Monoclinic Rb2CrV4O13 from first principles

The starting structure is that of Cs2V5O13 (I4mm), with the V on one of its sites replaced by Cr, and Cs replaced by Rb.

VASP relaxed the atoms and the lattice in PBE+U, with PBE PAW potentials (O, V_pv, Cr_pv, Rb_sv), a 520 eV cutoff, Gaussian smearing of 0.05 eV, U = 3.25 eV on V d, U = 3.7 eV on Cr d and 4×4×4 k-points along the computed cell's own vectors. r2SCAN was run once at that geometry, with no U, from the same starting spins. Its potential for Cr has the 3p shell in the core. The spins are collinear and spin–orbit coupling is left out, so no moment has an orbital part. An atom's moment is the part within a sphere round it, so the atoms' moments needn't add up to the cell's. In a test, such moments on V to Ni lay typically 0.2 to 0.4 μB from measured ordered moments.

Computing times, on virtual CPUs of a shared Intel Xeon server
Method | k-points | Work | Runs | Total CPU time
PBE+U (VASP) | 4×4×4 | 1 cell of 20 atoms, relaxed | 17 | 22 h
r2SCAN (VASP) | 4×4×4 | 1 cell of 20 atoms, fixed geometry | 1 | 3.9 h
A total includes any relaxation, mostly from another method's geometry, and further runs for band edges, spin states, other properties or references, whose cells and meshes can differ.

The relaxed crystal lies within 0.1 Å of the higher symmetry Fmm2. In a test of crystals so near a higher symmetry, about one in twenty had stopped over 1 meV per atom short of its minimum. The PBE+U formation energy is against the pure elements, each relaxed by the same method but with no U on V or Cr. It includes the fitted corrections of Wang et al. (2021) that the Materials Project uses: −0.687 eV for each O, −1.700 eV for each V and −1.999 eV for each Cr. In a test on known compounds, such values lay typically 0.05 eV per atom from measured enthalpies, and over 0.18 in one case of ten. It doesn't show whether the crystal is stable against other compounds.

Net spin moment of the 20-atom cell: PBE+U gives 2.00 μB, r2SCAN gives 2.00 μB
Formation energy: PBE+U gives −2.297 eV/atom
Volume: PBE+U gives 18.05 Å³ per atom

In PBE+U the state given has parallel spins, and a gap at the computed k-points. Its spins started with sizes of 3 μB on V and 4 μB on Cr. The crystal was relaxed from a start with parallel spins. No other order was tried, so the true one is left open. While the symmetry was kept, the lowest of these states had partly filled d levels and no gap. So it was relaxed again with no symmetry, which lets the d orbitals fill otherwise. That lowered it by 15 meV per atom, and gave the structure and values here. The orders weren't compared again. Any distortions of under 0.02 Å were then averaged out. The crystal started in the space group I4mm and ended in C2. That change may belong to this one state at 0 K, and need not be seen in a sample.

The crystal is monoclinic (C2). Its 20-atom cell in JSON:
{"lattice_angstrom": [[-3.9663, 3.9673, 5.7418], [3.9663, -3.9673, 5.7418], [3.9623, 3.9633, -5.7418]], "species": ["O", "O", "O", "O", "O", "O", "O", "O", "O", "O", "O", "O", "O", "V", "V", "V", "V", "Cr", "Rb", "Rb"], "fractional": [[0.7078, 0.9765, 0.729], [0.2455, 0.9792, 0.2694], [0.9789, 0.2461, 0.2703], [0.8665, 0.8685, 0.4557], [0.1992, 0.5552, 0.9976], [0.5673, 0.5701, 0.322], [0.4108, 0.4112, 0.5427], [0.4083, 0.8218, 0.9974], [0.2462, 0.2457, 0.6764], [0.5556, 0.202, 0.0008], [0.8224, 0.4113, 0.001], [0.9738, 0.709, 0.7281], [0.2122, 0.2134, 0.9992], [0.7689, 0.2151, 0.0003], [0.7832, 0.7854, 0.5571], [0.2128, 0.769, 0.9982], [0.2263, 0.2266, 0.4414], [0.3563, 0.3575, 0.9992], [0.2473, 0.7485, 0.4992], [0.7471, 0.2484, 0.4992]]}

Spin moments in μB, in the same order of atoms:
PBE+U: 0.00 0.00 0.00 −0.01 −0.01 −0.03 −0.01 0.00 −0.03 −0.01 0.00 0.00 −0.10 0.03 0.04 0.03 0.04 2.03 0.00 0.00
r2SCAN: 0.00 0.00 0.00 −0.01 −0.01 −0.03 −0.01 0.00 −0.03 −0.01 0.00 0.00 −0.06 0.05 0.05 0.05 0.05 1.86 0.00 0.00